Ga3AlSe6 (Cm)

Ga3AlSe6 was built from Ga3AlO6 (Cm; itself made from Ga2O3 by substitution) by replacing O by Se.

PBE: plane-wave DFT (VASP), gave the structure
HSE06@PBE: hybrid DFT (GPAW), at the PBE geometry
SevenNet-0: machine-learned potential, relaxed for itself
r2SCAN: meta-GGA DFT (VASP), at the PBE geometry

Computing times, on virtual CPUs of a shared server
Method | k-points | One run
PBE (VASP) | 7×4×7 | not given
r2SCAN (VASP) | 7×4×7 | not given
HSE06@PBE (GPAW) | 4×2×4 | 5.3 min on 4 CPUs
SevenNet-0 | n/a | under 1 s on 1 CPU
One run is the wall time to compute the 10-atom cell from scratch, at fixed geometry with those k-points, plus any analysis of its bands, orbitals and charges, which differs between methods.

The cell's proportions changed by 25% as it relaxed.

Band gap (eV): PBE gives 0.70, HSE06@PBE gives 1.27, r2SCAN gives 1.05
Formation energy (eV/atom): PBE gives −0.552, SevenNet-0 gives −0.593
Volume per atom (Å³): PBE gives 25.26, SevenNet-0 gives 26.41
Bulk modulus (GPa): SevenNet-0 gives 17
Harmonic-mean electron mass (m_e): PBE gives 0.181

In PBE the gap is direct; the valence edge is mainly Se p; the conduction edge is mainly Se p and Ga s.

At 0 K, SevenNet-0 finds no imaginary vibration in a supercell of 80 atoms.

The crystal is monoclinic (Cm). Its primitive cell in extended XYZ format, in Å:
10
Lattice="0 3.7465 0 -1.7219 0 7.106 9.384 -1.8733 0.4323" pbc="T T T"
Se 8.718 0 2.634
Se -1.303 1.873 5.805
Se 2.059 0 3.987
Se 5.592 1.873 3.387
Se 4.873 1.873 6.555
Se 2.949 0 0.778
Al 5.89 0 5.088
Ga 1.838 1.873 2.138
Ga 0.235 0 5.596
Ga 7.461 1.873 1.721

Al has 5 Se at 2.47 to 2.59 Å.